Orthorhombic Cu3PS4 from first principles

Cu3PS4 was derived from Ag3PS4 (Pmn21) by replacing Ag by Cu, then rearranging the P and Cu atoms into a pattern of space group Pmc21.

GPAW relaxed the cell in PBEsol, with GPAW's PBE PAW data sets, plane waves to 550 eV, Gaussian smearing of 0.1 eV. A copy was also relaxed with the machine-learned potential PET-OMAD-S.

Computing times, on virtual CPUs of a shared server
Method | k-points | Work | Runs | Total CPU time
PBEsol (GPAW) | 4×5×5 | 4 cells of 16 atoms, relaxed | 29 | 7.3 h
PET-OMAD-S | n/a | 4 cells of 16 atoms, relaxed, some with phonons | 124 | 1.8 min
This crystal was computed as one of a series. A total includes any relaxation, mostly from another method's geometry, and further runs for band edges, spin states, other properties or references, whose cells and meshes can differ.

The formation energy's elemental references include orthorhombic P and the S8 molecule. The density of states is a broadened average over interpolated bands, and can be 20% or more from the value at the Fermi level itself.

{"space_group": "Pmc21 (No. 26)", "abc_angstrom": [7.196, 6.154, 6.316], "angles": [90, 90, 90], "sites": [["P", "2a", 0, 0.6722, 0.3711], ["Cu", "2b", 0.5, 0.6533, 0.4249], ["S", "4c", 0.2444, 0.1704, 0.7701], ["S", "2b", 0.5, 0.3237, 0.2766], ["S", "2a", 0, 0.3512, 0.2753], ["Cu", "4c", 0.2461, 0.17, 0.4094]]}

Formation energy (eV/atom): PBEsol gives −0.204, PET-OMAD-S gives −0.217
Volume per atom (Å³): PBEsol gives 17.48, PET-OMAD-S gives 17.35
Density of states within 0.4 eV of E_F (states/eV per atom): PBEsol gives 0.46

It has no band gap in PBEsol, and the states at the Fermi level are mainly Cu d and S p.

A sample of this composition has been made, with a cell that fits Pmn21 (Yang et al., 2021).

At 0 K, PET-OMAD-S finds it unstable, with imaginary vibration at the zone centre (down to 39i cm⁻¹). In PBEsol another ordering, of space group Pmn21, lies 127 meV/atom lower.